Relaxed structures: ZnS

The amount of P in ZnS was varied, by putting it in place of one S atom (site 1 of 2) in cells of 32 and 8 atoms. In each cell the atoms and the lattice relaxed.

P substituting for S (site 1 of 2) in ZnS (P63mc), 6.25% P, relaxed in r2SCAN (VASP):
{"group": "P3m1", "cell": {"a": 7.593, "c": 12.543}, "sites": [["P", "1a", 0, 0, 0.9346], ["S", "1b", "1/3", "2/3", 0.437], ["S", "1c", "2/3", "1/3", 0.186], ["S", "1c", "2/3", "1/3", 0.6879], ["S", "3d", 0.0014, 0.5007, 0.9372], ["S", "3d", 0.1669, 0.3339, 0.685], ["S", "3d", 0.1673, 0.3346, 0.1881], ["S", "3d", 0.334, 0.167, 0.4372], ["Zn", "1a", 0, 0, 0.7522], ["Zn", "1b", "1/3", "2/3", 0.2517], ["Zn", "1c", "2/3", "1/3", 0.5017], ["Zn", "1c", "2/3", "1/3", 0.9994], ["Zn", "3d", 0.0019, 0.5009, 0.7497], ["Zn", "3d", 0.1643, 0.3287, 0.002], ["Zn", "3d", 0.1668, 0.3337, 0.4998], ["Zn", "3d", 0.3338, 0.1669, 0.2509]]}

P substituting for S (site 1 of 2) in ZnS (P63mc), 6.25% P, relaxed in PBE (VASP):
{"group": "P3m1", "cell": {"a": 7.677, "c": 12.673}, "sites": [["P", "1a", 0, 0, 0.935], ["S", "1b", "1/3", "2/3", 0.4375], ["S", "1c", "2/3", "1/3", 0.1859], ["S", "1c", "2/3", "1/3", 0.6876], ["S", "3d", 0.0013, 0.5007, 0.9371], ["S", "3d", 0.1669, 0.3337, 0.6851], ["S", "3d", 0.1674, 0.3348, 0.1883], ["S", "3d", 0.3339, 0.1669, 0.4371], ["Zn", "1a", 0, 0, 0.7527], ["Zn", "1b", "1/3", "2/3", 0.2523], ["Zn", "1c", "2/3", "1/3", 0.5011], ["Zn", "1c", "2/3", "1/3", 0.9991], ["Zn", "3d", 0.0017, 0.5009, 0.7495], ["Zn", "3d", 0.1642, 0.3284, 0.0021], ["Zn", "3d", 0.1667, 0.3334, 0.4998], ["Zn", "3d", 0.3338, 0.1669, 0.2506]]}

P substituting for S (site 1 of 2) in ZnS (P63mc), 6.25% P, relaxed in LDA (SIESTA):
{"group": "P3m1", "cell": {"a": 7.46, "c": 12.338}, "sites": [["P", "1a", 0, 0, 0.9345], ["S", "1b", "1/3", "2/3", 0.4375], ["S", "1c", "2/3", "1/3", 0.1852], ["S", "1c", "2/3", "1/3", 0.6883], ["S", "3d", 0.0021, 0.501, 0.9371], ["S", "3d", 0.1668, 0.3336, 0.6847], ["S", "3d", 0.1674, 0.3349, 0.1885], ["S", "3d", 0.3344, 0.1672, 0.4367], ["Zn", "1a", 0, 0, 0.7512], ["Zn", "1b", "1/3", "2/3", 0.2525], ["Zn", "1c", "2/3", "1/3", 0.5021], ["Zn", "1c", "2/3", "1/3", 0.9989], ["Zn", "3d", 0.0021, 0.5011, 0.7499], ["Zn", "3d", 0.1646, 0.3292, 0.0029], ["Zn", "3d", 0.1666, 0.3331, 0.4996], ["Zn", "3d", 0.3343, 0.1671, 0.2504]]}

P substituting for S (site 1 of 2) in ZnS (P63mc), 25% P, relaxed in r2SCAN (VASP):
8
Lattice="3.7582 0 0 -1.8791 3.2547 0 0 0 12.7919" pbc="T T T"
Zn 0 0 0.103
S 0 0 2.422
Zn 0 2.17 3.255
S 0 2.17 5.576
Zn 0 0 6.403
S 0 0 8.712
Zn 1.879 1.085 9.581
P 1.879 1.085 11.916

P substituting for S (site 1 of 2) in ZnS (P63mc), 25% P, relaxed in PBE (VASP):
8
Lattice="3.802 0 0 -1.901 3.2926 0 0 0 12.9052" pbc="T T T"
Zn 0 0 0.101
S 0 0 2.447
Zn 0 2.195 3.281
S 0 2.195 5.628
Zn 0 0 6.456
S 0 0 8.793
Zn 1.901 1.098 9.666
P 1.901 1.098 12.023

P substituting for S (site 1 of 2) in ZnS (P63mc), 25% P, relaxed in r2SCAN+D3(BJ) (GPAW):
8
Lattice="3.7305 0 0 -1.8652 3.2307 0 0 0 12.7087" pbc="T T T"
Zn 0 0 0.106
S 0 0 2.407
Zn 0 2.154 3.234
S 0 2.154 5.537
Zn 0 0 6.359
S 0 0 8.654
Zn 1.865 1.077 9.52
P 1.865 1.077 11.841

P substituting for S (site 1 of 2) in ZnS (P63mc), 25% P, relaxed in LDA (SIESTA):
8
Lattice="3.6891 0 0 -1.8446 3.1949 0 0 0 12.6262" pbc="T T T"
Zn 0 0 0.116
S 0 0 2.394
Zn 0 2.13 3.215
S 0 2.13 5.499
Zn 0 0 6.319
S 0 0 8.593
Zn 1.845 1.065 9.454
P 1.845 1.065 11.758
